Relaxed structures: Ga3B2P5

One point defect at a time was put into Ga3B2P5: B vacancy (site 2 of 2); Ga vacancy (site 1 of 3). The perfect cell has 30 atoms. Its lattice was held, and the atoms relaxed.

A neutral B vacancy (site 2 of 2) in Ga3B2P5 (R3m), 30-atom cell, relaxed in r2SCAN:
29
Lattice="-5.4029 -3.1193 0 -5.4029 3.1193 0 1.801 -1.0398 -14.8917" pbc="T T T"
Ga -5.229 -0.656 -14.726
Ga -3.848 1.737 -14.726
Ga -1.591 -1.161 -14.419
P -3.657 -2.205 -13.832
P -7.122 -1.969 -13.832
P -0.372 -1.865 -12.195
B -3.661 -2.096 -11.857
B -7.219 -2.021 -11.857
P -5.503 -2.914 -11.196
P -3.397 -0.118 -11.24
P -7.432 -0.016 -11.196
B -7.25 0.03 -9.25
B -3.588 -0.008 -9.287
B -0.049 0.025 -9.25
P -5.423 -1.014 -8.668
P -3.634 2.084 -8.668
P -1.818 -1.03 -8.625
Ga -1.773 -1.056 -6.262
Ga -5.388 -1.046 -6.297
Ga -3.589 2.069 -6.297
P -3.588 -2.088 -5.376
P -5.364 1.017 -5.363
P -1.787 1.032 -5.376
Ga -3.527 -2.079 -3.019
Ga -5.307 0.984 -3.014
Ga -1.764 0.974 -3.019
P -5.332 -3.158 -2.151
P -7.135 -0.042 -2.151
P -3.518 -0.049 -1.984

A neutral B vacancy (site 2 of 2) in Ga3B2P5 (R3m), 30-atom cell, relaxed in PBEsol:
29
Lattice="-5.375 -3.1033 0 -5.375 3.1033 0 1.7917 -1.0344 -14.8717" pbc="T T T"
Ga -5.211 -0.627 -14.674
Ga -3.854 1.723 -14.674
Ga -1.562 -1.167 -14.361
P -3.646 -2.195 -13.801
P -7.089 -1.951 -13.801
P -0.339 -1.873 -12.174
B -3.643 -2.086 -11.832
B -7.182 -2.009 -11.832
P -5.456 -2.887 -11.19
P -3.369 -0.124 -11.235
P -7.395 -0.038 -11.19
B -3.577 -0.004 -9.283
B -5.419 -3.076 -9.247
B -7.212 0.024 -9.247
P -5.396 -1.007 -8.681
P -3.617 2.073 -8.681
P -1.809 -1.024 -8.648
Ga -1.763 -1.051 -6.286
Ga -5.362 -1.036 -6.314
Ga -3.575 2.058 -6.314
P -3.572 -2.075 -5.373
P -1.781 1.028 -5.373
P -5.34 1.014 -5.349
Ga -3.506 -2.062 -3.022
Ga -5.28 0.979 -3.005
Ga -1.759 0.964 -3.022
P -5.306 -3.136 -2.123
P -7.104 -0.044 -2.123
P -3.503 -0.047 -1.951

A neutral Ga vacancy (site 1 of 3) in Ga3B2P5 (R3m), 30-atom cell, relaxed in r2SCAN:
29
Lattice="-5.4029 -3.1193 0 -5.4029 3.1193 0 1.801 -1.0398 -14.8917" pbc="T T T"
Ga -5.403 -1.041 -14.6
Ga -1.8 -1.039 -14.6
P -3.602 -2.358 -13.756
P -5.162 1.179 -13.756
P -2.047 1.182 -13.758
B -3.602 -2.12 -11.813
B -5.368 1.06 -11.813
B -1.836 1.06 -11.816
P -7.205 -0.001 -11.168
P -3.602 0.002 -11.168
P 0.001 -0.001 -11.168
B -7.194 0.006 -9.205
B -3.602 -0.012 -9.205
B -0.01 0.006 -9.205
P -5.403 -1.039 -8.592
P -1.802 -1.04 -8.592
P -3.602 2.079 -8.603
Ga -5.403 -1.042 -6.235
Ga -1.799 -1.039 -6.235
Ga -3.604 2.081 -6.24
P -3.602 -2.08 -5.304
P -5.402 1.04 -5.304
P -1.802 1.041 -5.305
Ga -3.688 -2.132 -2.954
Ga -1.712 0.989 -2.955
Ga -5.4 1.141 -2.954
P -7.202 -0.001 -2.063
P -3.6 -0.001 -2.063
P 0.001 0 -1.817

A neutral Ga vacancy (site 1 of 3) in Ga3B2P5 (R3m), 30-atom cell, relaxed in PBEsol:
29
Lattice="-5.375 -3.1033 0 -5.375 3.1033 0 1.7917 -1.0344 -14.8717" pbc="T T T"
Ga -5.375 -1.034 -14.556
Ga -1.792 -1.035 -14.556
P -3.585 -2.397 -13.744
P -5.092 1.2 -13.744
P -2.077 1.199 -13.746
B -3.584 -2.11 -11.8
B -5.339 1.056 -11.8
B -1.829 1.056 -11.801
P -7.165 0.002 -11.168
P -3.584 -0.002 -11.168
P -0.003 0.002 -11.166
B -7.156 0.007 -9.204
B -3.584 -0.013 -9.204
B -0.012 0.007 -9.202
P -5.376 -1.032 -8.602
P -1.794 -1.035 -8.602
P -3.583 2.069 -8.617
Ga -3.583 2.069 -6.255
Ga -5.375 -1.035 -6.246
Ga -1.791 -1.035 -6.246
P -3.585 -2.073 -5.288
P -5.373 1.038 -5.288
P -1.79 1.034 -5.288
Ga -3.684 -2.13 -2.939
Ga -1.688 0.975 -2.939
Ga -5.372 1.153 -2.939
P -7.164 -0.001 -2.043
P -3.581 -0.002 -2.043
P 0.001 -0.001 -1.73
